Relaxed structures: BaPbZr2O6

One point defect at a time was put into BaPbZr2O6: O vacancy (3-fold site); O vacancy (6-fold site). The perfect cell has 30 atoms. Its lattice was held, and the atoms relaxed.

A neutral O vacancy (3-fold site) in BaPbZr2O6 (Amm2), 30-atom cell, relaxed in PBEsol (Quantum ESPRESSO):
{"group": "Amm2", "cell": {"a": 8.318, "b": 17.647, "c": 5.954}, "sites": [["Ba", "2a", 0, 0, 0.0007], ["Ba", "4d", 0, 0.1684, 0.5015], ["O", "2a", 0, 0, 0.4902], ["O", "4d", 0, 0.1583, 0.9844], ["O", "4e", 0.5, 0.1623, 0.9597], ["O", "8f", 0.2317, 0.2495, 0.2438], ["O", "8f", 0.2501, 0.0795, 0.2311], ["O", "8f", 0.2536, 0.0867, 0.7216], ["Pb", "2b", 0.5, 0, 0.0785], ["Pb", "4e", 0.5, 0.1475, 0.5567], ["Zr", "4c", 0.2449, 0, 0.4975], ["Zr", "8f", 0.2518, 0.1688, 0.0027]]}
